Computed properties of NbNi2Al3 (P4/mmm)

This crystal was modelled from TiNi2Al3 (P4/mmm) by replacing Ti by Nb.

r2SCAN: meta-GGA DFT (our DFT code), gave the structure
PBEsol: plane-wave DFT (our DFT code), relaxed for itself

Computing times, on virtual CPUs of a shared AMD EPYC server
Method | k-points | One run
r2SCAN (our DFT code) | 12×12×4 | 35 s on 1 CPU
PBEsol (our DFT code) | 12×12×4 | 38 s on 1 CPU
MS2 (VASP) | 12×12×4 | not given
HSE06 (our DFT code) | 10×10×3 | 50 s on 2 CPUs
One run is the wall time to compute the 6-atom cell from scratch, at fixed geometry with those k-points, plus any analysis of its bands, orbitals and charges, which differs between methods.

The properties listed below are for a state with no moment on Ni. The plasma energy is the unscreened one, from the bands' slopes on the Fermi surface, which was sampled on a fine grid of its own, and not on the k-mesh. It is not the plasmon's energy, which is shifted by transitions between bands. Among metals that have been measured, Drude fits to optical data mostly come within 10% of such values for simple and noble metals. They are up to about 40% lower for transition metals and their compounds, and lower still for strongly correlated ones. The mean over directions is a root mean square. The resistivity is only the part that phonons cause in a perfect, ordered crystal, by the Boltzmann equation with harmonic phonons and no thermal expansion. In tests, half of 74 compounds measured 1.1 to 2 times r2SCAN's value, or 1.2 to 2.1 times PBEsol's, in part from their defects. A quarter measured more, carbides often several times as much, and a few about a third less than was computed. The mean over directions is the inverse of the mean conductivity, and is near a polycrystal's value.

The crystal is tetragonal (P4/mmm). Its primitive cell in POSCAR format:
NbNi2Al3
1.0
2.8587 0 0
0 2.8587 0
0 0 9.787
Al Nb Ni
3 1 2
Direct
0.5 0.5 0.5
0.5 0.5 0.2077
0.5 0.5 0.7923
0 0 0
0 0 0.3518
0 0 0.6482

Property | r2SCAN | PBEsol
Formation energy (eV/atom) | −0.588 | −0.562
Volume per atom (Å³) | 13.33 | 13.23
Resistivity from phonons at 300 K (mean over directions), in μΩ cm | 12.9 | 13.2
Drude plasma energy (mean over directions), in eV | 4.86 | 4.88

It has no band gap in r2SCAN, and the states at the Fermi level are mainly Ni d and Nb d. It has none in HSE06 either.

At 0 K, r2SCAN finds no imaginary vibration in a supercell of 300 atoms.